Crystal record: CaMgV2O6 (Cmcm)

The starting structure is that of CaTiO3 (Cmcm), with Ti replaced by V, and the Ca on one of its sites replaced by Mg.

Method
VASP relaxed the atoms and the lattice in PBE+U, with PBE PAW potentials (O, Mg, Ca_pv, V_pv), a 520 eV cutoff, Gaussian smearing of 0.05 eV, U = 3.25 eV on V d and 4×4×3 k-points along the computed cell's own vectors. r2SCAN was run once at that geometry, with no U, from the same starting spins. The spins are collinear and spin–orbit coupling is left out, so no moment has an orbital part. An atom's moment is the part within a sphere round it, so the atoms' moments needn't add up to the cell's. In a test, such moments on V to Ni lay typically 0.2 to 0.4 μB from measured ordered moments. In a test, a search of spin orders like the one below ended with antiparallel spins for three in four known antiferromagnets, and with parallel ones for seven in eight ferromagnets.

Computing times, on virtual CPUs of a shared Intel Xeon server
Method | k-points | Work | Runs | Total CPU time
PBE+U (VASP) | 4×4×3 | 1 cell of 20 atoms, relaxed | 7 | 4.6 h
r2SCAN (VASP) | 4×4×3 | 1 cell of 20 atoms, fixed geometry | 1 | 44 min
A total includes any relaxation, mostly from another method's geometry, and further runs for band edges, spin states, other properties or references, whose cells and meshes can differ.

A machine-learned potential finds that the relaxed structure, once disturbed, distorts and gains about 73 meV per atom or more. The PBE+U formation energy is against the pure elements, each relaxed by the same method but with no U on V. It includes the fitted corrections of Wang et al. (2021) that the Materials Project uses: −0.687 eV for each O and −1.700 eV for each V. In a test on known compounds, such values lay typically 0.05 eV per atom from measured enthalpies, and over 0.18 in one case of ten. It doesn't show whether the crystal is stable against other compounds.

Results
Property | Method and value
Net spin moment of the 20-atom cell | PBE+U gives 0.00 μB, r2SCAN gives 0.00 μB
Formation energy | PBE+U gives −2.728 eV/atom
Volume | PBE+U gives 10.86 Å³ per atom

In PBE+U the state given has antiparallel spins that cancel, and a gap at the computed k-points. Its spins started with sizes of 3 μB on V. The crystal was first relaxed from a start with parallel spins, and two other patterns of signs were then tried at that geometry. The lower lay 16 meV per atom of V below the first state, so it was relaxed in its turn and is the one given. The first had parallel spins, with a net moment of 4.00 μB for this cell. An order that wasn't tried may lie lower. The relaxation kept the symmetry of the atoms and their starting spins. Any distortions of under 0.02 Å were then averaged out.

Structure
The crystal is orthorhombic (Cmcm). Its 20-atom cell in POSCAR format:
CaMgV2O6
1.0
3.6727 -3.8838 0
3.6727 3.8838 0
0 0 7.6168
O Mg Ca V
12 2 2 4
Direct
0.9536 0.4395 0.25
0.0464 0.5605 0.75
0.5605 0.0464 0.25
0.4395 0.9536 0.75
0.3082 0.6918 0.04
0.6918 0.3082 0.54
0.6918 0.3082 0.96
0.3082 0.6918 0.46
0.1851 0.1851 0
0.8149 0.8149 0.5
0.8149 0.8149 0
0.1851 0.1851 0.5
0.958 0.042 0.25
0.042 0.958 0.75
0.5185 0.4815 0.25
0.4815 0.5185 0.75
0 0.5 0.5
0 0.5 0
0.5 0 0.5
0.5 0 0

Spin moments in μB, in the same order of atoms:
PBE+U: 0.00 0.00 0.00 0.00 0.04 −0.04 0.04 −0.04 0.02 −0.02 0.02 −0.02 0.00 0.00 0.00 0.00 0.99 −0.99 0.99 −0.99
r2SCAN: 0.00 0.00 0.00 0.00 0.06 −0.06 0.06 −0.06 0.04 −0.04 0.04 −0.04 0.00 0.00 0.00 0.00 0.94 −0.94 0.94 −0.94